Relaxed structures: ScRu

A uniaxial stress strained ScRu along [001]. Positive strain is tensile. The atoms and the rest of the lattice relaxed, so that the only stress is the imposed one.

ScRu (Pm-3m), -1.2% uniaxial strain along [001], relaxed in PBE (GPAW):
{"group": "P4/mmm", "cell": {"a": 3.22, "c": 3.171}, "sites": [["Ru", "1a", 0, 0, 0], ["Sc", "1d", 0.5, 0.5, 0.5]]}

ScRu (Pm-3m), -2.4% uniaxial strain along [001], relaxed in PBE (GPAW):
{"group": "P4/mmm", "cell": {"a": 3.231, "c": 3.132}, "sites": [["Ru", "1a", 0, 0, 0], ["Sc", "1d", 0.5, 0.5, 0.5]]}

ScRu (Pm-3m), -3.6% uniaxial strain along [001], relaxed in PBE (GPAW):
{"group": "P4/mmm", "cell": {"a": 3.241, "c": 3.094}, "sites": [["Ru", "1a", 0, 0, 0], ["Sc", "1d", 0.5, 0.5, 0.5]]}

ScRu (Pm-3m), -3.6% uniaxial strain along [001], other dimensions held, relaxed in PBE (GPAW):
{"group": "P4/mmm", "cell": {"a": 3.209, "c": 3.094}, "sites": [["Ru", "1a", 0, 0, 0], ["Sc", "1d", 0.5, 0.5, 0.5]]}
